Relaxed structures: LaB6

In LaB6, one La atom in 4 was replaced by Zr or Hf. All runs used one cell of 28 atoms, in which the atoms and the lattice relaxed.

Hf substituting for La in LaB6 (Pm-3m), 1 in 4, relaxed in r2SCAN (VASP) (doubtful: the result may have an error that comes from the set-up or the analysis):
28
Lattice="-4.1924 4.1924 -4.1187 -4.0944 -4.0945 4.1185 -4.1923 4.1923 4.1184" pbc="T T T"
B -2.142 2.132 -0.802
B -6.217 2.156 -0.809
B -6.252 6.242 -0.812
Hf -0.51 0.5 0.014
La -4.154 4.144 0.014
La -8.321 4.25 0.014
B -2.142 2.132 0.831
B -6.217 2.156 0.838
B -6.252 6.242 0.841
B -6.199 -0.765 2.035
B -2.044 -0.815 2.038
B -2.085 0.835 2.029
B -6.235 0.886 2.05
B -7.482 2.132 2.038
B -9.132 2.173 2.029
B -9.183 6.323 2.05
B -7.532 6.287 2.035
B -3.29 -2.06 2.109
B -4.939 -2.019 2.118
B -4.99 2.131 2.098
B -3.339 2.094 2.113
B -10.391 3.427 2.112
B -6.236 3.378 2.109
B -6.277 5.027 2.118
B -10.428 5.078 2.098
B -6.26 2.113 3.31
La -8.354 4.216 4.133
B -6.26 2.112 4.956

Hf substituting for La in LaB6 (Pm-3m), 1 in 4, relaxed in PBEsol (GPAW) (doubtful: the result may have an error that comes from the set-up or the analysis):
28
Lattice="-4.1802 4.1802 -4.1001 -4.0707 -4.0708 4.0999 -4.1801 4.1801 4.0998" pbc="T T T"
B -2.138 2.128 -0.799
B -6.189 2.16 -0.804
B -6.23 6.22 -0.807
Hf -0.498 0.488 0.013
La -4.147 4.137 0.014
La -8.291 4.242 0.014
B -2.138 2.128 0.828
B -6.189 2.16 0.833
B -6.23 6.22 0.835
B -6.168 -0.752 2.024
B -2.032 -0.806 2.027
B -2.082 0.834 2.02
B -6.211 0.89 2.038
B -7.455 2.132 2.026
B -9.095 2.182 2.02
B -9.151 6.311 2.038
B -7.509 6.267 2.024
B -4.915 -1.998 2.109
B -3.275 -2.048 2.103
B -4.971 2.131 2.091
B -3.329 2.087 2.105
B -10.348 3.428 2.105
B -6.212 3.374 2.102
B -6.263 5.015 2.109
B -10.391 5.07 2.091
B -6.241 2.108 3.296
La -8.323 4.211 4.114
B -6.241 2.108 4.933
